Trigonal KAgLi2Ta2Nb2O12 from first principles

KAgLi2Ta2Nb2O12 was built from NaLiNb2O6 (R3; itself made from LiNbO3 by substitution) by replacing 50% of the Nb by Ta in an ordered pattern, then replacing Na by Ag, then replacing 50% of the Ag by K in an ordered pattern. Its cell repeats the parent's along one axis only, so it is a superlattice, whose gap and energy can be far from those of a well-mixed alloy.

We optimised the atoms and lattice with plane-wave PBE in VASP, keeping the symmetry. We then ran the hybrid HSE06@PBE (GPAW) on the result. For comparison we relaxed it with the machine-learned potential MACE-MPA-0.

Computing times, on virtual CPUs of a shared server
Method | k-points | One run
PBE (VASP) | 4×4×4 | not given
SCAN (VASP) | 4×4×4 | not given
HSE06@PBE (GPAW) | 2×2×2 | 6.8 min on 4 CPUs
MACE-MPA-0 | n/a | under 1 s on 1 CPU
One run is the wall time to compute the 20-atom cell from scratch, at fixed geometry with those k-points, plus any analysis of its bands, orbitals and charges, which differs between methods.

In PBE, the conduction edge lies off the points of symmetry and was only roughly located, which at times puts the electron mass 10% or more off.

The crystal is trigonal, R3 (No. 146, hexagonal axes), with a = 5.527 Å, c = 28.157 Å. Its sites are Li 3a (0, 0, 0.6484), 3a (0, 0, 0.1503); O 9b (0.3433, 0.2346, 0.0320), 9b (0.1899, 0.3233, 0.1991), 9b (0.4309, 0.0018, 0.1177), 9b (0.3354, 0.0926, 0.2845); K 3a (0, 0, 0.8729); Ag 3a (0, 0, 0.3735); Ta 3a (0, 0, 0.4980), 3a (0, 0, 0.9985); Nb 3a (0, 0, 0.7504), 3a (0, 0, 0.2518).

Property | Method and value
Band gap (eV) | PBE gives 2.42, HSE06@PBE gives 4.40
Formation energy (eV/atom) | PBE gives −2.436, MACE-MPA-0 gives −2.531
Volume per atom (Å³) | PBE gives 12.41, MACE-MPA-0 gives 12.50
Bulk modulus (GPa) | MACE-MPA-0 gives 72
Harmonic-mean electron mass (m_e) | PBE gives 2.702

In PBE the gap is indirect; the valence edge is mainly Ag d and O p; the conduction edge is mainly Nb d and Ta d.

At 0 K, MACE-MPA-0 finds no imaginary vibration in a supercell of 80 atoms.